Relaxed structures: Ga3BP3Sb

In Ga3BP3Sb, one P atom in 12 (site 3 of 3) was replaced by N or Si. All runs used one cell of 32 atoms, in which the atoms and the lattice relaxed.

N substituting for P (site 3 of 3) in Ga3BP3Sb (Pmm2), 1 in 12, relaxed in LDA:
{"group": "Fmm2", "cell": {"a": 7.472, "b": 15.322, "c": 21.014}, "sites": [["B", "8c", 0, 0.054, 0.1199], ["B", "8c", 0, 0.1112, 0.6105], ["Ga", "8b", 0.25, 0.25, 0.0122], ["Ga", "8b", 0.25, 0.25, 0.2444], ["Ga", "8c", 0, 0.1263, 0.3825], ["Ga", "8c", 0, 0.1298, 0.8776], ["Ga", "8d", 0.2232, 0, 0.0052], ["Ga", "8d", 0.2469, 0, 0.7572], ["N", "4a", 0, 0, 0.0582], ["P", "4a", 0, 0, 0.3195], ["P", "4a", 0, 0, 0.5627], ["P", "4a", 0, 0, 0.8205], ["P", "8c", 0, 0.2294, 0.5754], ["P", "8c", 0, 0.2481, 0.3108], ["P", "16e", 0.242, 0.1284, 0.945], ["Sb", "16e", 0.2408, 0.1156, 0.1668]]}

Si substituting for P (site 3 of 3) in Ga3BP3Sb (Pmm2), 1 in 12, relaxed in LDA:
{"group": "Fmm2", "cell": {"a": 7.593, "b": 14.616, "c": 21.96}, "sites": [["B", "8c", 0, 0.1239, 0.3864], ["B", "8c", 0, 0.1301, 0.885], ["Ga", "8b", 0.25, 0.25, 0.244], ["Ga", "8b", 0.25, 0.25, 0.4957], ["Ga", "8c", 0, 0.1245, 0.1197], ["Ga", "8c", 0, 0.1253, 0.6202], ["Ga", "8d", 0.2457, 0, 0.9938], ["Ga", "8d", 0.2493, 0, 0.7461], ["P", "4a", 0, 0, 0.186], ["P", "4a", 0, 0, 0.4338], ["P", "4a", 0, 0, 0.6856], ["P", "8c", 0, 0.2483, 0.4326], ["P", "8c", 0, 0.2499, 0.1846], ["P", "16e", 0.2486, 0.124, 0.5594], ["Sb", "16e", 0.25, 0.1269, 0.8276], ["Si", "4a", 0, 0, 0.9301]]}
